Relaxed structures: Mg4NiAu2

One point defect at a time was put into Mg4NiAu2: Au-on-Mg antisite (7-fold site); Au-on-Ni antisite. The perfect cell has 28 atoms. Its lattice was held, and the atoms relaxed.

A neutral Au-on-Mg antisite (7-fold site) in Mg4NiAu2 (R-3m), 28-atom cell, relaxed in r2SCAN:
{"group": "R3m", "cell": {"a": 8.952, "c": 21.766}, "sites": [["Au", "3a", 0, 0, 0.2513], ["Au", "3a", 0, 0, 0.3775], ["Au", "3a", 0, 0, 0.7477], ["Au", "9b", 0.0086, 0.5043, 0.7475], ["Au", "9b", 0.1667, 0.3335, 0.5861], ["Mg", "3a", 0, 0, 0.1266], ["Mg", "3a", 0, 0, 0.6237], ["Mg", "3a", 0, 0, 0.8732], ["Mg", "9b", 0.0007, 0.5003, 0.8744], ["Mg", "9b", 0.0024, 0.5012, 0.3766], ["Mg", "9b", 0.0106, 0.5053, 0.125], ["Mg", "9b", 0.1671, 0.3343, 0.9572], ["Ni", "3a", 0, 0, 0.9993], ["Ni", "9b", 0.0038, 0.5019, 0.0001]]}

A neutral Au-on-Mg antisite (7-fold site) in Mg4NiAu2 (R-3m), 28-atom cell, relaxed in PBEsol:
{"group": "R3m", "cell": {"a": 8.937, "c": 21.672}, "sites": [["Au", "3a", 0, 0, 0.252], ["Au", "3a", 0, 0, 0.378], ["Au", "3a", 0, 0, 0.7474], ["Au", "9b", 0.0078, 0.5039, 0.7468], ["Au", "9b", 0.1667, 0.3333, 0.5866], ["Mg", "3a", 0, 0, 0.1268], ["Mg", "3a", 0, 0, 0.6234], ["Mg", "3a", 0, 0, 0.8731], ["Mg", "9b", 0.001, 0.5005, 0.8741], ["Mg", "9b", 0.0024, 0.5012, 0.3772], ["Mg", "9b", 0.0113, 0.5056, 0.1252], ["Mg", "9b", 0.1672, 0.3343, 0.9565], ["Ni", "3a", 0, 0, 0.9997], ["Ni", "9b", 0.005, 0.5025, 0.0002]]}

A neutral Au-on-Ni antisite in Mg4NiAu2 (R-3m), 28-atom cell, relaxed in r2SCAN:
{"group": "R-3m", "cell": {"a": 8.952, "c": 21.766}, "sites": [["Au", "3a", 0, 0, 0], ["Au", "6c", 0, 0, 0.2526], ["Au", "18h", 0.0042, 0.5021, 0.2527], ["Mg", "6c", 0, 0, 0.1282], ["Mg", "6c", 0, 0, 0.376], ["Mg", "18h", 0.0003, 0.5001, 0.1262], ["Mg", "18h", 0.0051, 0.5026, 0.3777], ["Ni", "9e", 0, 0.5, 0]]}

A neutral Au-on-Ni antisite in Mg4NiAu2 (R-3m), 28-atom cell, relaxed in PBEsol:
{"group": "R-3m", "cell": {"a": 8.937, "c": 21.672}, "sites": [["Au", "3a", 0, 0, 0], ["Au", "6c", 0, 0, 0.2532], ["Au", "18h", 0.0036, 0.5018, 0.2533], ["Mg", "6c", 0, 0, 0.1285], ["Mg", "6c", 0, 0, 0.3767], ["Mg", "18h", 0.0007, 0.5003, 0.1264], ["Mg", "18h", 0.0051, 0.5025, 0.3783], ["Ni", "9e", 0, 0.5, 0]]}
